Relaxed structures: SnSiC2

In SnSiC2, one C atom in 16 was replaced by B or N. All runs used one cell of 32 atoms, in which the atoms and the lattice relaxed.

B substituting for C in SnSiC2 (P-4m2), 1 in 16, spin-polarized, relaxed in PBE (VASP):
{"group": "Fmm2", "cell": {"a": 13.266, "b": 13.373, "c": 9.617}, "sites": [["B", "4a", 0, 0, 0.227], ["C", "4a", 0, 0, 0.7309], ["C", "8b", 0.25, 0.25, 0.2295], ["C", "8c", 0, 0.2474, 0.7296], ["C", "8d", 0.2497, 0, 0.2294], ["C", "16e", 0.1254, 0.1253, 0.522], ["C", "16e", 0.1262, 0.1271, 0.0175], ["Si", "8c", 0, 0.1243, 0.6263], ["Si", "8c", 0, 0.1294, 0.1225], ["Si", "16e", 0.2497, 0.1258, 0.1251], ["Sn", "8d", 0.1241, 0, 0.3796], ["Sn", "8d", 0.1254, 0, 0.8773], ["Sn", "16e", 0.1252, 0.2486, 0.3738]]}

N substituting for C in SnSiC2 (P-4m2), 1 in 16, relaxed in PBE (VASP):
{"group": "Fmm2", "cell": {"a": 13.227, "b": 13.263, "c": 9.58}, "sites": [["C", "4a", 0, 0, 0.7298], ["C", "8b", 0.25, 0.25, 0.2298], ["C", "8c", 0, 0.2477, 0.2303], ["C", "8d", 0.2472, 0, 0.2301], ["C", "16e", 0.1245, 0.1245, 0.0202], ["C", "16e", 0.1251, 0.1259, 0.5211], ["N", "4a", 0, 0, 0.2202], ["Si", "8c", 0, 0.1253, 0.121], ["Si", "8c", 0, 0.126, 0.6253], ["Si", "16e", 0.2491, 0.125, 0.125], ["Sn", "8d", 0.1245, 0, 0.3795], ["Sn", "8d", 0.1262, 0, 0.8748], ["Sn", "16e", 0.1251, 0.2498, 0.8759]]}
